Crystal record: CsRb4I5 (Immm)

The starting structure is a calculated one from the Alexandria database (agm006102261).

Method
We optimised the atoms and lattice with plane-wave HSE06 in our DFT code, keeping the symmetry. For comparison we relaxed it with r2SCAN (our DFT code) and the machine-learned potential PET-OMAD-S.

Computing times, on virtual CPUs of a shared AMD EPYC server
Method | k-points | One run
HSE06 (our DFT code) | 5×5×5 | 50 s on 12 CPUs
r2SCAN (our DFT code) | 5×5×5 | 2.1 min on 2 CPUs
r2SCAN+D3(BJ)-ATM (our DFT code) | 5×5×5 | 90 s on 2 CPUs
TASK (VASP) | 5×5×5 | not given
HSE12s (our DFT code) | 3×3×3 | 82 s on 2 CPUs
PET-OMAD-S | n/a | under 1 s on 1 CPU
One run is the wall time to compute the 10-atom cell from scratch, at fixed geometry with those k-points, plus any analysis of its bands, orbitals and charges, which differs between methods. Semilocal runs correct the energies, forces and stresses of HSE12s (our DFT code) for a coarse k-mesh, and a single run's time leaves them out.

Spin-orbit coupling is left out of the properties listed below, though the crystal holds I. The formation energy's elemental references include the I2 molecule.

Structure
The crystal is orthorhombic (Immm). Its primitive cell in extended XYZ format, in Å:
10
Lattice="-5.3116 0 0 0 7.537 0 2.6558 -3.7685 -13.3032" pbc="T T T"
Rb -2.656 3.769 -7.916
Rb 0 0 -5.388
Rb -2.656 3.769 -2.687
Rb 0 0 -10.616
I 0 3.769 0
I 0 3.769 -10.498
I -2.656 0 -2.805
I 0 3.769 -5.297
I -2.656 0 -8.006
Cs 0 0 0

Properties
Property | HSE06 | r2SCAN | PET-OMAD-S
Band gap (eV) | 4.79 | 4.43 | n/a
Formation energy (eV/atom) | −1.720 | −1.857 | −1.614
Volume per atom (Å³) | 53.26 | 52.36 | 49.95
Bulk modulus (GPa) | n/a | n/a | 10
Harmonic-mean electron mass (m_e) | n/a | 0.350 | n/a
Harmonic-mean hole mass (m_e) | n/a | 1.26 | n/a

In HSE06 the gap is direct. TASK in the program VASP disagrees on the band gap, giving 6.95 eV. Local-orbital LDA in the program CP2K disagrees on the harmonic-mean hole mass, giving 0.92 m_e.

Stability
At 0 K, HSE06 finds no imaginary vibration at the zone centre, though PBEsol in our DFT code finds a vibration that is very soft or unstable.